BaSrF2Cl2 (Imma)

BaSrF2Cl2 was built from SrFCl (P4/nmm) by replacing 50% of the Sr by Ba in an ordered pattern.

How was it computed?
We optimised the atoms and lattice with plane-wave PBE in VASP, keeping the symmetry. We then ran the hybrid HSE06@PBE (GPAW) on the result. For comparison we relaxed it with the machine-learned potential SevenNet-l3i5.

Computing times, on virtual CPUs of a shared server
Method | k-points | One run
PBE (VASP) | 4×4×4 | not given
HSE06@PBE (GPAW) | 3×3×3 | 5.8 min on 4 CPUs
SevenNet-l3i5 | n/a | under 1 s on 1 CPU
One run is the wall time to compute the 12-atom cell from scratch, at fixed geometry with those k-points, plus any analysis of its bands, orbitals and charges, which differs between methods.

What does the calculation predict?
Property | Method and value
Band gap (eV) | PBE gives 5.68, HSE06@PBE gives 7.08
Formation energy (eV/atom) | PBE gives −3.270, SevenNet-l3i5 gives −3.291
Volume per atom (Å³) | PBE gives 22.28, SevenNet-l3i5 gives 22.48
Mean static permittivity | PBE gives 11.4

In PBE the gap is direct in this ordered cell; the valence edge is mainly Cl p; the conduction edge is mainly Sr d and Ba d. Local-orbital LDA in the program SIESTA disagrees on the volume per atom, giving 20.27 Å³. GLLB-SC in the program GPAW has no result, as it didn't converge within the allowed steps.

What is known of its stability?
At 0 K, PBE finds no imaginary vibration at the zone centre. Its PBE energy of mixing from SrFCl and BaFCl in the P4/nmm structure is +11 meV/atom.

Where are the atoms?
The crystal is orthorhombic (Imma). Its primitive cell in extended XYZ format, in Å:
12
Lattice="-4.3296 4.3296 0 -4.2998 -4.2998 0 4.3147 -0.0149 7.1823" pbc="T T T"
F -2.202 -2.098 0
F -2.113 2.113 0
F -0.052 0.052 0
F -4.263 -0.037 0
Cl 2.157 -0.007 4.67
Cl -2.157 0.007 4.599
Cl -4.307 -2.142 2.513
Cl -4.322 2.172 2.584
Ba -0.007 2.157 5.672
Ba -6.472 0.022 1.511
Sr 0.007 -2.157 5.802
Sr -2.157 0.007 1.381